Relaxed structures: Sr2Pd4In3Ga

In Sr2Pd4In3Ga, one Sr atom in 8 was replaced by K, Ca or Y. All runs used one cell of 40 atoms, in which the atoms and the lattice relaxed.

Sr2Pd4In3Ga (P-4m2), relaxed in r2SCAN:
{"group": "P-4m2", "cell": {"a": 4.739, "c": 10.12}, "sites": [["Ga", "1d", 0, 0, 0.5], ["In", "1c", 0.5, 0.5, 0.5], ["In", "2g", 0, 0.5, 0.8756], ["Pd", "1a", 0, 0, 0], ["Pd", "1b", 0.5, 0.5, 0], ["Pd", "2g", 0, 0.5, 0.6136], ["Sr", "2g", 0, 0.5, 0.2424]]}

Sr2Pd4In3Ga (P-4m2), relaxed in PBEsol:
{"group": "P-4m2", "cell": {"a": 4.7, "c": 10.057}, "sites": [["Ga", "1d", 0, 0, 0.5], ["In", "1c", 0.5, 0.5, 0.5], ["In", "2g", 0, 0.5, 0.8749], ["Pd", "1a", 0, 0, 0], ["Pd", "1b", 0.5, 0.5, 0], ["Pd", "2g", 0, 0.5, 0.6135], ["Sr", "2g", 0, 0.5, 0.2418]]}

K substituting for Sr in Sr2Pd4In3Ga (P-4m2), 1 in 8, relaxed in r2SCAN:
40
Lattice="0 9.4695 0 -9.4586 0 0 4.7293 4.7348 10.1647" pbc="T T T"
Pd -4.729 0.042 0.003
Pd -4.729 4.693 0.003
In -7.104 4.727 1.266
In -2.355 4.727 1.266
In -7.104 9.477 1.266
In -2.355 9.477 1.266
Sr -4.729 2.367 2.475
K 0 2.367 2.466
Sr -4.729 7.102 2.457
Sr 0 7.102 2.482
Pd -7.066 4.752 3.931
Pd -2.393 4.752 3.931
Pd -7.066 9.452 3.931
Pd -2.393 9.452 3.931
In -2.316 2.367 5.06
In 2.316 2.367 5.06
Ga 0 4.709 5.092
Ga -4.729 4.761 5.094
In -7.066 7.102 5.102
In -2.393 7.102 5.102
Ga -4.729 9.443 5.094
Ga 0 9.495 5.092
Pd 0 7.102 6.187
Pd -4.729 11.837 6.154
Pd -4.729 7.102 6.312
Pd 0 11.837 6.31
Sr -2.366 4.733 7.702
Sr 2.366 4.733 7.702
Sr -2.366 9.471 7.702
Sr 2.366 9.471 7.702
In 0 7.102 8.828
In -4.729 11.837 8.804
In -4.729 7.102 8.983
In 0 11.837 8.97
Pd -2.305 7.102 10.147
Pd 2.305 7.102 10.147
Pd -4.729 9.536 10.138
Pd -4.729 14.138 10.138
Pd -2.414 11.837 10.164
Pd 2.414 11.837 10.164

K substituting for Sr in Sr2Pd4In3Ga (P-4m2), 1 in 8, relaxed in PBEsol:
40
Lattice="0 9.3787 0 -9.3692 0 0 4.6846 4.6894 10.123" pbc="T T T"
In -7.037 4.682 1.268
In -2.332 4.682 1.268
In -7.037 9.386 1.268
In -2.332 9.386 1.268
K 0 2.345 2.447
Sr -4.685 7.034 2.431
Sr -4.685 2.345 2.48
Sr 0 7.034 2.488
Pd -7 4.707 3.911
Pd -2.37 4.707 3.911
Pd -7 9.361 3.911
Pd -2.37 9.361 3.911
In -2.263 2.345 5.042
In 2.263 2.345 5.042
Ga 0 4.642 5.068
Ga -4.685 4.741 5.079
In -6.96 7.034 5.087
In -2.409 7.034 5.087
Ga -4.685 9.327 5.079
Ga 0 9.426 5.068
Pd 0 7.034 6.086
Pd -4.685 11.723 6.058
Pd -4.685 7.034 6.372
Pd 0 11.723 6.354
Sr -2.343 4.688 7.678
Sr 2.343 4.688 7.678
Sr -2.343 9.38 7.678
Sr 2.343 9.38 7.678
In 0 7.034 8.697
In -4.685 11.723 8.676
In -4.685 7.034 9.024
In 0 11.723 8.997
Pd 0 4.78 10.12
Pd -2.231 7.034 10.102
Pd 2.231 7.034 10.102
Pd 0 9.288 10.12
Pd -4.685 9.496 10.093
Pd -2.44 11.723 10.116
Pd 2.44 11.723 10.116
Pd -4.685 13.951 10.093

Ca substituting for Sr in Sr2Pd4In3Ga (P-4m2), 1 in 8, relaxed in r2SCAN:
40
Lattice="0 9.4731 0 -9.4564 0 0 4.7282 4.7366 10.0933" pbc="T T T"
Pd -7.095 2.368 0.024
Pd -2.361 2.368 0.024
Pd -4.728 4.735 0.009
Pd 0 4.738 0.014
Pd -7.098 7.105 0.01
Pd -2.359 7.105 0.01
Pd -4.728 9.475 0.009
Pd 0 9.472 0.014
In -7.101 4.729 1.265
In -2.355 4.729 1.265
In -7.101 9.481 1.265
In -2.355 9.481 1.265
Sr -4.728 2.368 2.45
Ca 0 2.368 2.405
Sr -4.728 7.105 2.442
Sr 0 7.105 2.452
Pd -7.103 4.738 3.9
Pd -2.353 4.738 3.9
Pd -7.103 9.472 3.9
Pd -2.353 9.472 3.9
In -2.344 2.368 5.019
In 2.344 2.368 5.019
Ga -4.728 4.746 5.044
Ga 0 4.716 5.025
In -7.083 7.105 5.046
In -2.374 7.105 5.046
Ga -4.728 9.464 5.044
Ga 0 9.494 5.025
Pd -4.728 7.105 6.217
Pd 0 7.105 6.178
Pd -4.728 11.841 6.161
Pd 0 11.841 6.2
Sr -2.364 4.736 7.644
Sr 2.364 4.736 7.644
Sr -2.364 9.474 7.644
Sr 2.364 9.474 7.644
In 0 7.105 8.837
In -4.728 11.841 8.825
In 0 11.841 8.844
In -4.728 7.105 8.862

Ca substituting for Sr in Sr2Pd4In3Ga (P-4m2), 1 in 8, relaxed in PBEsol:
40
Lattice="0 9.397 0 -9.3802 0 0 4.6901 4.6985 10.035" pbc="T T T"
Pd -7.039 2.349 0.023
Pd -2.341 2.349 0.023
Pd -4.69 4.698 0.008
Pd 0 4.699 0.012
Pd -7.039 7.048 0.009
Pd -2.341 7.048 0.009
Pd -4.69 9.397 0.008
Pd 0 9.397 0.012
In -7.043 4.693 1.265
In -2.338 4.693 1.265
In -7.043 9.403 1.265
In -2.338 9.403 1.265
Sr -4.69 2.349 2.429
Ca 0 2.349 2.382
Sr -4.69 7.048 2.423
Sr 0 7.048 2.432
Pd -7.044 4.7 3.879
Pd -2.336 4.7 3.879
Pd -7.044 9.396 3.879
Pd -2.336 9.396 3.879
In -2.328 2.349 4.991
In 2.328 2.349 4.991
Ga -4.69 4.707 5.015
Ga 0 4.682 5.001
In -7.027 7.048 5.018
In -2.353 7.048 5.018
Ga -4.69 9.388 5.015
Ga 0 9.413 5.001
Pd 0 7.048 6.147
Pd -4.69 11.746 6.128
Pd -4.69 7.048 6.177
Pd 0 11.746 6.16
Sr -2.345 4.698 7.606
Sr 2.345 4.698 7.606
Sr -2.345 9.398 7.606
Sr 2.345 9.398 7.606
In -4.69 7.048 8.799
In 0 7.048 8.782
In -4.69 11.746 8.767
In 0 11.746 8.783

Y substituting for Sr in Sr2Pd4In3Ga (P-4m2), 1 in 8, relaxed in r2SCAN:
40
Lattice="0 9.5043 0 -9.4815 0 0 4.7408 4.7522 9.9988" pbc="T T T"
Pd 0 0.046 0.044
Pd 0 4.706 0.044
Pd -4.741 4.764 0.014
Pd -7.105 7.128 0.016
Pd -2.376 7.128 0.016
Pd -4.741 9.493 0.014
Pd -7.165 2.376 0.061
Pd -2.317 2.376 0.061
In -7.116 4.749 1.257
In -2.365 4.749 1.257
In -7.116 9.507 1.257
In -2.365 9.507 1.257
Y 0 2.376 2.301
Sr -4.741 2.376 2.42
Sr -4.741 7.128 2.424
Sr 0 7.128 2.422
Pd -7.13 4.751 3.877
Pd -2.352 4.751 3.877
Pd -7.13 9.506 3.877
Pd -2.352 9.506 3.877
Ga 0 4.724 4.944
Ga 0 9.532 4.944
In -7.126 2.376 4.955
In -2.355 2.376 4.955
Ga -4.741 4.75 4.985
In -2.365 7.128 4.996
In 2.365 7.128 4.996
Ga -4.741 9.507 4.985
Pd -4.741 7.128 6.114
Pd 0 7.128 6.133
Pd -4.741 11.88 6.109
Pd 0 11.88 6.108
Sr -2.362 4.746 7.577
Sr 2.362 4.746 7.577
Sr -2.362 9.51 7.577
Sr 2.362 9.51 7.577
In -4.741 7.128 8.739
In 0 11.88 8.75
In 0 7.128 8.801
In -4.741 11.88 8.782

Y substituting for Sr in Sr2Pd4In3Ga (P-4m2), 1 in 8, relaxed in PBEsol:
40
Lattice="0 9.4375 0 -9.4153 0 0 4.7076 4.7187 9.9175" pbc="T T T"
Pd -4.708 4.763 0.005
Pd -7.022 7.078 0.009
Pd -2.393 7.078 0.009
Pd -4.708 9.393 0.005
Pd 0 0.075 0.051
Pd -7.144 2.359 0.067
Pd -2.272 2.359 0.067
Pd 0 4.644 0.051
In -7.061 4.721 1.253
In -2.354 4.721 1.253
In -7.061 9.436 1.253
In -2.354 9.436 1.253
Y 0 2.359 2.279
Sr -4.708 2.359 2.388
Sr -4.708 7.078 2.406
Sr 0 7.078 2.39
Pd -7.078 4.719 3.852
Pd -2.338 4.719 3.852
Pd -7.078 9.438 3.852
Pd -2.338 9.438 3.852
In -7.049 2.359 4.916
In -2.366 2.359 4.916
Ga -4.708 4.702 4.947
Ga 0 4.715 4.91
Ga 0 9.442 4.91
Ga -4.708 9.454 4.947
In -2.328 7.078 4.957
In 2.328 7.078 4.957
Pd -4.708 7.078 6.015
Pd 0 11.797 5.991
Pd 0 7.078 6.125
Pd -4.708 11.797 6.102
Sr -2.349 4.715 7.524
Sr 2.349 4.715 7.524
Sr -2.349 9.441 7.524
Sr 2.349 9.441 7.524
In -4.708 7.078 8.616
In 0 11.797 8.609
In 0 7.078 8.769
In -4.708 11.797 8.751
